Crystal record: Zr4Ag3AuZn4 (Imm2)

Zr4Ag3AuZn4 was built from HfAgZn (P-6m2) by replacing Hf by Zr, then replacing 25% of the Ag by Au in an ordered pattern.

Method
The geometry is from r2SCAN (500 eV cutoff) under symmetry constraints. Values from PBEsol and the machine-learned potential SevenNet-0 follow a separate relaxation.

Computing times, on virtual CPUs of a shared AMD EPYC server
Method | k-points | One run
r2SCAN | 8×8×8 | 2.2 min on 2 CPUs
PBEsol | 8×8×8 | 2.5 min on 1 CPU
SevenNet-0 | n/a | under 1 s on 1 CPU
One run is the wall time to compute the 12-atom cell from scratch, at fixed geometry with those k-points, plus any analysis of its bands, orbitals and charges, which differs between methods.

The density of states is a broadened average over interpolated bands, and can be 20% or more from the value at the Fermi level itself.

Properties
Formation energy (eV/atom): r2SCAN gives −0.263, PBEsol gives −0.292, SevenNet-0 gives −0.240
Volume per atom (Å³): r2SCAN gives 17.69, PBEsol gives 17.17, SevenNet-0 gives 18.50
Bulk modulus (GPa): PBEsol gives 123, SevenNet-0 gives 108
Density of states within 0.4 eV of E_F (states/eV per atom): r2SCAN gives 0.54, PBEsol gives 0.53
Shear modulus (GPa): PBEsol gives 50, SevenNet-0 gives 24
Debye temperature from elasticity (K): PBEsol gives 301, SevenNet-0 gives 214

It has no band gap in r2SCAN.

Stability
At 0 K, r2SCAN finds no imaginary vibration at the zone centre, though SevenNet-0 finds a vibration that is very soft or unstable.

Structure
The crystal is orthorhombic (Imm2). Its primitive cell in extended XYZ format, in Å:
12
Lattice="2.2905 -3.9673 0 -4.5821 -0.0006 -5.8379 4.5821 0.0006 -5.8379" pbc="T T T"
Zn 0.016 -2.636 -4.378
Zn -0.001 -2.646 -7.329
Zn 4.567 -2.653 -4.378
Zn 4.581 -2.645 -7.265
Au -2.292 -1.324 -4.378
Ag -2.292 -1.323 -7.321
Ag 2.294 -1.32 -4.378
Ag 2.29 -1.323 -7.274
Zr -2.27 -3.955 -5.81
Zr -0.022 -0.013 -2.907
Zr -0.022 -0.013 -5.849
Zr 2.312 -3.955 -8.784